Computed properties of Sb2GaPAs2 (Imm2)

Sb2GaPAs2 was derived from In2GaPAs2 (Imm2; itself made from In2GaAs3 by substitution) by replacing In by Sb.

Method
PBEsol: plane-wave DFT (VASP), gave the structure
PET-OMat-S: machine-learned potential, relaxed for itself

Computing times, on virtual CPUs of a shared server
Method | k-points | One run
PBEsol (VASP) | 8×8×8 | 1.7 min on 1 CPU
PET-OMat-S | n/a | under 1 s on 1 CPU
One run is the wall time to compute the 6-atom cell from scratch, at fixed geometry with those k-points, plus any analysis of its bands, orbitals and charges, which differs between methods.

The cell's proportions changed by 25% as it relaxed. A machine-learned potential finds that this structure, once disturbed, distorts and gains at least 153 meV per atom. The density of states is a broadened average over interpolated bands, and can be 20% or more from the value at the Fermi level itself. The formation energy's elemental references include orthorhombic P.

Structure
{"space_group": "Imm2 (No. 44)", "abc_angstrom": [3.897, 3.93, 20.894], "angles": [90, 90, 90], "sites": [["P", "2b", 0.5, 0, 0.0675], ["Ga", "2a", 0, 0, 0.0038], ["As", "2b", 0, 0.5, 0.2483], ["As", "2b", 0.5, 0, 0.4344], ["Sb", "2a", 0, 0, 0.3438], ["Sb", "2a", 0, 0, 0.6522]]}

Properties
Formation energy (eV/atom): PBEsol gives 0.160, PET-OMat-S gives 0.150
Volume per atom (Å³): PBEsol gives 26.67, PET-OMat-S gives 28.52
Density of states at E_F (states/eV per atom): PBEsol gives 0.27

It has no band gap in PBEsol.

Stability
At 0 K, PET-OMat-S finds it unstable, with imaginary vibration at the zone centre (down to 34i cm⁻¹). In PBEsol it is unstable against its elements.